Relaxed structures: Ti5Si3

In Ti5Si3, one Ti atom in 20 (15-fold site) was replaced by Li or Co. All runs used one cell of 32 atoms, in which the atoms and the lattice relaxed.

Ti5Si3 (P63/mcm), relaxed in HSE12:
{"group": "P6_3/mcm", "cell": {"a": 7.399, "c": 5.086}, "sites": [["Si", "6g", 0, 0.3922, 0.75], ["Ti", "4d", "1/3", "2/3", 0], ["Ti", "6g", 0, 0.2501, 0.25]]}

Li substituting for Ti (15-fold site) in Ti5Si3 (P63/mcm), 1 in 20, relaxed in r2SCAN:
{"group": "Amm2", "cell": {"a": 10.291, "b": 12.836, "c": 7.455}, "sites": [["Li", "2a", 0, 0, 0.245], ["Si", "2a", 0, 0, 0.61], ["Si", "2b", 0.5, 0, 0.6054], ["Si", "4c", 0.2554, 0, 0.3929], ["Si", "4d", 0, 0.1967, 0.1989], ["Si", "4e", 0.5, 0.1957, 0.1962], ["Si", "8f", 0.2497, 0.1959, 0.8037], ["Ti", "2b", 0.5, 0, 0.2511], ["Ti", "4c", 0.2491, 0, 0.7476], ["Ti", "4d", 0, 0.1244, 0.8753], ["Ti", "4e", 0.5, 0.1243, 0.8749], ["Ti", "8f", 0.1254, 0.1665, 0.5019], ["Ti", "8f", 0.2539, 0.1239, 0.1235], ["Ti", "8f", 0.3751, 0.1678, 0.5001]]}

Li substituting for Ti (15-fold site) in Ti5Si3 (P63/mcm), 1 in 20, relaxed in PBEsol:
{"group": "Amm2", "cell": {"a": 10.201, "b": 12.759, "c": 7.415}, "sites": [["Li", "2a", 0, 0, 0.2455], ["Si", "2a", 0, 0, 0.6092], ["Si", "2b", 0.5, 0, 0.605], ["Si", "4c", 0.2544, 0, 0.3935], ["Si", "4d", 0, 0.1973, 0.1994], ["Si", "4e", 0.5, 0.196, 0.1964], ["Si", "8f", 0.2497, 0.1962, 0.8033], ["Ti", "2b", 0.5, 0, 0.2503], ["Ti", "4c", 0.2494, 0, 0.7483], ["Ti", "4d", 0, 0.1235, 0.8761], ["Ti", "4e", 0.5, 0.1239, 0.8752], ["Ti", "8f", 0.1254, 0.1668, 0.5019], ["Ti", "8f", 0.2536, 0.1235, 0.1229], ["Ti", "8f", 0.375, 0.1677, 0.5]]}

Li substituting for Ti (15-fold site) in Ti5Si3 (P63/mcm), 1 in 20, relaxed in r2SCAN+rVV10:
{"group": "Amm2", "cell": {"a": 10.264, "b": 12.812, "c": 7.443}, "sites": [["Li", "2a", 0, 0, 0.2449], ["Si", "2a", 0, 0, 0.6095], ["Si", "2b", 0.5, 0, 0.6053], ["Si", "4c", 0.2551, 0, 0.393], ["Si", "4d", 0, 0.1966, 0.1991], ["Si", "4e", 0.5, 0.1958, 0.1964], ["Si", "8f", 0.2498, 0.196, 0.8036], ["Ti", "2b", 0.5, 0, 0.2507], ["Ti", "4c", 0.2492, 0, 0.748], ["Ti", "4d", 0, 0.1241, 0.8755], ["Ti", "4e", 0.5, 0.1241, 0.8751], ["Ti", "8f", 0.1254, 0.1666, 0.5019], ["Ti", "8f", 0.2538, 0.1237, 0.1233], ["Ti", "8f", 0.3751, 0.1677, 0.5001]]}

Li substituting for Ti (15-fold site) in Ti5Si3 (P63/mcm), 1 in 20, relaxed in HSE12:
{"group": "Amm2", "cell": {"a": 10.243, "b": 12.744, "c": 7.41}, "sites": [["Li", "2a", 0, 0, 0.2436], ["Si", "2a", 0, 0, 0.6094], ["Si", "2b", 0.5, 0, 0.6054], ["Si", "4c", 0.2567, 0, 0.393], ["Si", "4d", 0, 0.1967, 0.1993], ["Si", "4e", 0.5, 0.1956, 0.1964], ["Si", "8f", 0.2494, 0.1959, 0.8039], ["Ti", "2b", 0.5, 0, 0.2508], ["Ti", "4c", 0.2486, 0, 0.7478], ["Ti", "4d", 0, 0.1239, 0.8756], ["Ti", "4e", 0.5, 0.1235, 0.8755], ["Ti", "8f", 0.1259, 0.1659, 0.5017], ["Ti", "8f", 0.2542, 0.1231, 0.1227], ["Ti", "8f", 0.3756, 0.168, 0.5006]]}

Li substituting for Ti (15-fold site) in Ti5Si3 (P63/mcm), 1 in 20, relaxed in HSE06:
{"group": "Amm2", "cell": {"a": 10.26, "b": 12.773, "c": 7.424}, "sites": [["Li", "2b", 0.5, 0, 0.2444], ["Si", "2a", 0, 0, 0.6056], ["Si", "2b", 0.5, 0, 0.609], ["Si", "4c", 0.2443, 0, 0.393], ["Si", "4d", 0, 0.1956, 0.1963], ["Si", "4e", 0.5, 0.1966, 0.1993], ["Si", "8f", 0.2505, 0.1959, 0.8039], ["Ti", "2a", 0, 0, 0.2509], ["Ti", "4c", 0.2512, 0, 0.7478], ["Ti", "4d", 0, 0.1238, 0.8753], ["Ti", "4e", 0.5, 0.1239, 0.8754], ["Ti", "8f", 0.1247, 0.1678, 0.5004], ["Ti", "8f", 0.2459, 0.1233, 0.1229], ["Ti", "8f", 0.3743, 0.1664, 0.5019]]}

Co substituting for Ti (15-fold site) in Ti5Si3 (P63/mcm), 1 in 20, relaxed in r2SCAN:
{"group": "Amm2", "cell": {"a": 10.206, "b": 12.674, "c": 7.493}, "sites": [["Co", "2a", 0, 0, 0.2908], ["Si", "2a", 0, 0, 0.6044], ["Si", "2b", 0.5, 0, 0.6072], ["Si", "4c", 0.238, 0, 0.3917], ["Si", "4d", 0, 0.1856, 0.1989], ["Si", "4e", 0.5, 0.1967, 0.1948], ["Si", "8f", 0.2522, 0.1965, 0.8023], ["Ti", "2b", 0.5, 0, 0.2527], ["Ti", "4c", 0.2503, 0, 0.7425], ["Ti", "4d", 0, 0.1242, 0.8723], ["Ti", "4e", 0.5, 0.1236, 0.8754], ["Ti", "8f", 0.1238, 0.1714, 0.5039], ["Ti", "8f", 0.2515, 0.122, 0.1195], ["Ti", "8f", 0.3735, 0.166, 0.4977]]}

Co substituting for Ti (15-fold site) in Ti5Si3 (P63/mcm), 1 in 20, relaxed in PBEsol:
{"group": "Amm2", "cell": {"a": 10.117, "b": 12.602, "c": 7.453}, "sites": [["Co", "2a", 0, 0, 0.2876], ["Si", "2a", 0, 0, 0.6044], ["Si", "2b", 0.5, 0, 0.6065], ["Si", "4c", 0.2385, 0, 0.3921], ["Si", "4d", 0, 0.1864, 0.1995], ["Si", "4e", 0.5, 0.1969, 0.1951], ["Si", "8f", 0.2519, 0.1968, 0.802], ["Ti", "2b", 0.5, 0, 0.2521], ["Ti", "4c", 0.2505, 0, 0.7431], ["Ti", "4d", 0, 0.1234, 0.8737], ["Ti", "4e", 0.5, 0.123, 0.8758], ["Ti", "8f", 0.1238, 0.1712, 0.5039], ["Ti", "8f", 0.2511, 0.1215, 0.119], ["Ti", "8f", 0.3734, 0.1661, 0.4978]]}

Co substituting for Ti (15-fold site) in Ti5Si3 (P63/mcm), 1 in 20, relaxed in r2SCAN+rVV10:
{"group": "Amm2", "cell": {"a": 10.179, "b": 12.65, "c": 7.48}, "sites": [["Co", "2b", 0.5, 0, 0.2897], ["Si", "2a", 0, 0, 0.607], ["Si", "2b", 0.5, 0, 0.6041], ["Si", "4c", 0.262, 0, 0.3919], ["Si", "4d", 0, 0.1968, 0.1949], ["Si", "4e", 0.5, 0.1858, 0.1991], ["Si", "8f", 0.2478, 0.1966, 0.8022], ["Ti", "2a", 0, 0, 0.2523], ["Ti", "4c", 0.2497, 0, 0.7429], ["Ti", "4d", 0, 0.1233, 0.8756], ["Ti", "4e", 0.5, 0.1238, 0.8728], ["Ti", "8f", 0.1265, 0.166, 0.4977], ["Ti", "8f", 0.2486, 0.1218, 0.1193], ["Ti", "8f", 0.3762, 0.1714, 0.504]]}

Co substituting for Ti (15-fold site) in Ti5Si3 (P63/mcm), 1 in 20, relaxed in HSE12:
{"group": "Amm2", "cell": {"a": 10.158, "b": 12.601, "c": 7.452}, "sites": [["Co", "2a", 0, 0, 0.2942], ["Si", "2a", 0, 0, 0.6073], ["Si", "2b", 0.5, 0, 0.6073], ["Si", "4c", 0.2416, 0, 0.3913], ["Si", "4d", 0, 0.1871, 0.1994], ["Si", "4e", 0.5, 0.1968, 0.1944], ["Si", "8f", 0.252, 0.1966, 0.8018], ["Ti", "2b", 0.5, 0, 0.2513], ["Ti", "4c", 0.2489, 0, 0.7432], ["Ti", "4d", 0, 0.1236, 0.8739], ["Ti", "4e", 0.5, 0.1235, 0.8757], ["Ti", "8f", 0.1244, 0.1713, 0.5038], ["Ti", "8f", 0.2522, 0.122, 0.1178], ["Ti", "8f", 0.374, 0.1665, 0.4977]]}

Co substituting for Ti (15-fold site) in Ti5Si3 (P63/mcm), 1 in 20, relaxed in HSE06:
{"group": "Amm2", "cell": {"a": 10.176, "b": 12.617, "c": 7.467}, "sites": [["Co", "2b", 0.5, 0, 0.2949], ["Si", "2a", 0, 0, 0.6073], ["Si", "2b", 0.5, 0, 0.6064], ["Si", "4c", 0.2612, 0, 0.3912], ["Si", "4d", 0, 0.1967, 0.1942], ["Si", "4e", 0.5, 0.1858, 0.1995], ["Si", "8f", 0.2478, 0.1965, 0.802], ["Ti", "2a", 0, 0, 0.2515], ["Ti", "4c", 0.2506, 0, 0.7431], ["Ti", "4d", 0, 0.1236, 0.8754], ["Ti", "4e", 0.5, 0.1239, 0.8732], ["Ti", "8f", 0.1262, 0.1661, 0.4973], ["Ti", "8f", 0.2477, 0.1222, 0.118], ["Ti", "8f", 0.3758, 0.1719, 0.5044]]}
